Relaxed structures: TiCuAl

Films of TiCuAl with (11-20) faces were cut to different thicknesses. Each has the bulk's composition, and bare surfaces. The in-plane lattice was held at the bulk's, and all atoms relaxed.

TiCuAl (P-6m2), relaxed in PBEsol:
{"group": "P-6m2", "cell": {"a": 4.173, "c": 2.871}, "sites": [["Al", "1f", "2/3", "1/3", 0.5], ["Cu", "1d", "1/3", "2/3", 0.5], ["Ti", "1a", 0, 0, 0]]}

TiCuAl (P-6m2), relaxed in r2SCAN+rVV10:
{"group": "P-6m2", "cell": {"a": 4.178, "c": 2.886}, "sites": [["Al", "1f", "2/3", "1/3", 0.5], ["Cu", "1d", "1/3", "2/3", 0.5], ["Ti", "1a", 0, 0, 0]]}

The (11-20) surface of TiCuAl (P-6m2), 4.2 Å film, relaxed in r2SCAN:
6
Lattice="7.2508 0 0 0 2.8952 0 0 0 15.0906" pbc="T T F"
Al 5.969 1.448 6.24
Cu 1.298 1.448 6.547
Ti 3.609 0 6.824
Ti 7.235 0 8.267
Cu 4.924 1.448 8.543
Al 2.343 1.448 8.851

The (11-20) surface of TiCuAl (P-6m2), 4.2 Å film, relaxed in PBEsol:
6
Lattice="7.2277 0 0 0 2.8712 0 0 0 15.0906" pbc="T T F"
Al 5.95 1.436 6.231
Cu 1.298 1.436 6.553
Ti 3.594 0 6.837
Ti 7.207 0 8.254
Cu 4.912 1.436 8.538
Al 2.336 1.436 8.86

The (11-20) surface of TiCuAl (P-6m2), 4.2 Å film, relaxed in r2SCAN+rVV10:
6
Lattice="7.236 0 0 0 2.8861 0 0 0 15.0906" pbc="T T F"
Al 5.959 1.443 6.232
Cu 1.297 1.443 6.55
Ti 3.598 0 6.822
Ti 7.216 0 8.269
Cu 4.915 1.443 8.54
Al 2.341 1.443 8.859

The (11-20) surface of TiCuAl (P-6m2), 6.3 Å film, relaxed in r2SCAN:
9
Lattice="7.2508 0 0 0 2.8952 0 0 0 17.1812" pbc="T T F"
Al 6.002 1.448 6.373
Cu 1.228 1.448 6.544
Ti 3.618 0 6.631
Ti -0.001 0 8.591
Al 2.426 1.448 8.591
Cu 4.882 1.448 8.591
Ti 3.618 0 10.55
Cu 1.228 1.448 10.637
Al 6.002 1.448 10.808

The (11-20) surface of TiCuAl (P-6m2), 6.3 Å film, relaxed in PBEsol:
9
Lattice="7.2277 0 0 0 2.8712 0 0 0 17.1812" pbc="T T F"
Al 5.98 1.436 6.377
Ti 3.594 0 6.631
Cu 1.219 1.436 6.553
Ti 0.015 0 8.591
Al 2.433 1.436 8.591
Cu 4.877 1.436 8.591
Ti 3.594 0 10.55
Cu 1.219 1.436 10.628
Al 5.98 1.436 10.805

The (11-20) surface of TiCuAl (P-6m2), 6.3 Å film, relaxed in r2SCAN+rVV10:
9
Lattice="7.236 0 0 0 2.8861 0 0 0 17.1812" pbc="T T F"
Al 5.991 1.443 6.371
Cu 1.227 1.443 6.546
Ti 3.607 0 6.63
Ti 0 0 8.591
Al 2.421 1.443 8.591
Cu 4.873 1.443 8.591
Ti 3.607 0 10.551
Cu 1.227 1.443 10.635
Al 5.991 1.443 10.81

The (11-20) surface of TiCuAl (P-6m2), 8.4 Å film, relaxed in r2SCAN:
12
Lattice="7.2508 0 0 0 2.8952 0 0 0 19.2718" pbc="T T F"
Al 5.977 1.448 6.328
Cu 1.245 1.448 6.546
Ti 3.574 0 6.614
Ti 0.024 0 8.467
Cu 4.856 1.448 8.55
Al 2.451 1.448 8.685
Al 6.077 1.448 10.587
Cu 1.231 1.448 10.722
Ti 3.649 0 10.805
Ti 7.199 0 12.658
Cu 4.87 1.448 12.726
Al 2.352 1.448 12.943

The (11-20) surface of TiCuAl (P-6m2), 8.4 Å film, relaxed in PBEsol:
12
Lattice="7.2277 0 0 0 2.8712 0 0 0 19.2718" pbc="T T F"
Al 5.954 1.436 6.329
Ti 3.553 0 6.626
Cu 1.236 1.436 6.561
Ti 0.03 0 8.464
Cu 4.845 1.436 8.549
Al 2.45 1.436 8.695
Al 6.064 1.436 10.577
Cu 1.231 1.436 10.723
Ti 3.644 0 10.808
Ti 7.167 0 12.646
Cu 4.85 1.436 12.711
Al 2.341 1.436 12.942

The (11-20) surface of TiCuAl (P-6m2), 8.4 Å film, relaxed in r2SCAN+rVV10:
12
Lattice="7.236 0 0 0 2.8861 0 0 0 19.2718" pbc="T T F"
Al 5.967 1.443 6.327
Ti 3.563 0 6.617
Cu 1.243 1.443 6.552
Ti 0.024 0 8.471
Cu 4.847 1.443 8.549
Al 2.446 1.443 8.687
Al 6.064 1.443 10.584
Cu 1.229 1.443 10.723
Ti 3.642 0 10.801
Ti 7.181 0 12.655
Cu 4.861 1.443 12.72
Al 2.349 1.443 12.945

The (11-20) surface of TiCuAl (P-6m2), 10.5 Å film, relaxed in r2SCAN:
15
Lattice="7.2508 0 0 0 2.8952 0 0 0 21.3625" pbc="T T F"
Al 5.971 1.448 6.349
Cu 1.235 1.448 6.544
Ti 3.587 0 6.634
Ti 0 0 8.475
Cu 4.863 1.448 8.591
Al 2.424 1.448 8.655
Ti 3.675 0 10.681
Cu 1.205 1.448 10.681
Al 6.092 1.448 10.681
Al 2.424 1.448 12.707
Cu 4.863 1.448 12.771
Ti 0 0 12.887
Ti 3.587 0 14.728
Cu 1.235 1.448 14.818
Al 5.971 1.448 15.013

The (11-20) surface of TiCuAl (P-6m2), 10.5 Å film, relaxed in PBEsol:
15
Lattice="7.2277 0 0 0 2.8712 0 0 0 21.3625" pbc="T T F"
Al 5.949 1.436 6.358
Ti 3.564 0 6.644
Cu 1.226 1.436 6.56
Ti 0.007 0 8.478
Cu 4.853 1.436 8.596
Al 2.423 1.436 8.664
Ti 3.663 0 10.681
Cu 1.2 1.436 10.681
Al 6.073 1.436 10.681
Al 2.423 1.436 12.698
Cu 4.853 1.436 12.766
Ti 0.007 0 12.884
Ti 3.564 0 14.719
Cu 1.226 1.436 14.802
Al 5.949 1.436 15.005

The (11-20) surface of TiCuAl (P-6m2), 10.5 Å film, relaxed in r2SCAN+rVV10:
15
Lattice="7.236 0 0 0 2.8861 0 0 0 21.3625" pbc="T T F"
Al 5.961 1.443 6.35
Ti 3.576 0 6.638
Cu 1.233 1.443 6.551
Ti 0 0 8.482
Cu 4.854 1.443 8.592
Al 2.42 1.443 8.659
Ti 3.668 0 10.681
Cu 1.202 1.443 10.681
Al 6.079 1.443 10.681
Al 2.42 1.443 12.703
Cu 4.854 1.443 12.77
Ti 0 0 12.88
Ti 3.576 0 14.725
Cu 1.233 1.443 14.812
Al 5.961 1.443 15.012
